Relaxed structures: MoW3Te8

One point defect at a time was put into MoW3Te8: W vacancy (site 1 of 3); Te vacancy (site 3 of 8); Te vacancy (site 4 of 8). The perfect cell has 24 atoms. Its lattice was held, and the atoms relaxed.

MoW3Te8 (Pm), relaxed in PBE+D3(BJ) (VASP):
{"group": "Pm", "cell": {"a": 6.285, "b": 3.489, "c": 13.474, "beta": 93.59}, "sites": [["Mo", "1b", 0.3232, 0.5, 0.5076], ["Te", "1a", 0.0584, 0, 0.3936], ["Te", "1a", 0.4416, 0, 0.6545], ["Te", "1a", 0.5871, 0, 0.1064], ["Te", "1a", 0.9025, 0, 0.844], ["Te", "1b", 0.0951, 0.5, 0.1555], ["Te", "1b", 0.4104, 0.5, 0.8932], ["Te", "1b", 0.5615, 0.5, 0.3458], ["Te", "1b", 0.9438, 0.5, 0.6067], ["W", "1a", 0.1776, 0, 0.0083], ["W", "1a", 0.6791, 0, 0.4931], ["W", "1b", 0.8199, 0.5, 0.9912]]}

A neutral W vacancy (site 1 of 3) in MoW3Te8 (Pm), 24-atom cell, relaxed in PBE+D3(BJ) (VASP):
23
Lattice="0 -6.9786 0 6.2841 -3.4893 -0.0709 -0.6911 -3.4893 13.4562" pbc="T T T"
W 1.194 -6.418 -0.01
W 1.194 -2.305 -0.01
Te 3.617 -6.231 1.357
Te 3.617 -2.492 1.357
Te 0.804 -4.362 1.801
Te 0.378 -0.872 2.13
Te 3.309 -7.851 4.629
Te 3.336 -4.362 4.633
Te 0.111 -6.084 5.307
Te 0.111 -2.64 5.307
W 3.945 -9.585 6.615
W 3.945 -6.117 6.615
Mo 1.68 -7.851 6.806
Mo 1.707 -4.362 6.838
Te 5.52 -11.34 8.122
Te 5.524 -7.851 8.18
Te 2.315 -9.575 8.787
Te 2.315 -6.127 8.787
Te 4.958 -12.989 11.491
Te 4.958 -9.691 11.491
Te 1.91 -11.34 11.703
Te 1.832 -7.851 12.066
W 4.37 -7.851 13.338

A neutral Te vacancy (site 3 of 8) in MoW3Te8 (Pm), 24-atom cell, relaxed in PBE+D3(BJ) (VASP):
23
Lattice="0 -6.9786 0 6.2841 -3.4893 -0.0709 -0.6911 -3.4893 13.4562" pbc="T T T"
W 0.836 -6.106 0.07
W 0.889 -2.617 0.097
Te 3.446 -6.106 1.33
Te 3.395 -2.617 1.383
Te 0.29 -4.367 2.09
Te 0.29 -0.867 2.09
Te 3.477 -7.85 4.612
Te 3.477 -4.362 4.612
Te 0.286 -6.106 5.303
Te 0.296 -2.617 5.306
W 4.121 -9.596 6.59
W 4.125 -6.106 6.583
Mo 1.873 -7.836 6.812
Mo 1.873 -4.377 6.812
Te 5.704 -11.34 8.135
Te 5.704 -7.851 8.135
Te 2.478 -9.596 8.758
Te 2.538 -6.106 8.788
Te 4.867 -9.596 11.323
Te 1.746 -11.357 11.961
Te 1.746 -7.834 11.961
W 4.287 -11.413 13.289
W 4.287 -7.779 13.289

A neutral Te vacancy (site 4 of 8) in MoW3Te8 (Pm), 24-atom cell, relaxed in PBE+D3(BJ) (VASP):
23
Lattice="0 -6.9786 0 6.2841 -3.4893 -0.0709 -0.6911 -3.4893 13.4562" pbc="T T T"
W 1.269 -6.038 0.094
W 1.269 -2.686 0.094
Te 3.81 -6.09 1.417
Te 3.81 -2.633 1.417
Te 0.692 -7.851 2.063
Te 3.143 -7.851 4.62
Te 3.1 -4.362 4.604
Te -0.077 -6.102 5.256
Te -0.077 -2.621 5.256
W 3.752 -9.601 6.58
W 3.752 -6.101 6.58
Mo 1.504 -7.851 6.799
Mo 1.506 -4.362 6.81
Te 5.337 -11.34 8.081
Te 5.333 -7.851 8.083
Te 2.154 -9.595 8.775
Te 2.154 -6.107 8.775
Te 5.266 -13.08 11.293
Te 5.266 -9.601 11.293
Te 2.11 -11.34 12.05
Te 2.16 -7.851 12.002
W 4.721 -11.34 13.31
W 4.669 -7.851 13.287
